Monoclinic Na3HF2 from first principles

The starting structure is that of NaF (Fm-3m), with 1/3 of the F replaced by H in one ordered arrangement.

Method
The geometry is from PBE (VASP, 520 eV cutoff) under symmetry constraints. Single-point runs followed with the hybrid HSE06@PBE (GPAW). Values from the machine-learned potential PET-MAD-S 1.6 follow a separate relaxation.

Computing times, on virtual CPUs of a shared server
Method | k-points | One run
PBE (VASP) | 6×6×4 | not given
HSE06@PBE (GPAW) | 3×3×2 | 2 min on 2 CPUs
PET-MAD-S 1.6 | n/a | under 1 s on 1 CPU
One run is the wall time to compute the 12-atom cell from scratch, at fixed geometry with those k-points, plus any analysis of its bands, orbitals and charges, which differs between methods.

Structure
The crystal is monoclinic (C2/m). Its primitive cell in POSCAR format:
Na3HF2
1.0
5.2998 -2.3652 -0.0031
5.2998 2.3652 -0.0031
-2.1236 0 6.3532
H F Na
2 4 6
Direct
0.8335 0.8335 0.415
0.1665 0.1665 0.585
0.5004 0.5004 0.2484
0.4996 0.4996 0.7516
0.8333 0.8333 0.9176
0.1667 0.1667 0.0824
0.9987 0.9987 0.7537
0.0013 0.0013 0.2463
0.3355 0.3355 0.4151
0.6645 0.6645 0.5849
0.334 0.334 0.919
0.666 0.666 0.081

Properties
Property | Method and value
Band gap (eV) | PBE gives 4.22, HSE06@PBE gives 5.34
Formation energy (eV/atom) | PBE gives −1.877, PET-MAD-S 1.6 gives −2.075
Volume per atom (Å³) | PBE gives 13.27, PET-MAD-S 1.6 gives 12.47
Bulk modulus (GPa) | PET-MAD-S 1.6 gives 38
Harmonic-mean electron mass (m_e) | PBE gives 1.021

In PBE the gap is indirect; the valence edge is mainly H s; the conduction edge is mainly Na s.

Stability
At 0 K, PET-MAD-S 1.6 finds no imaginary vibration at the zone centre.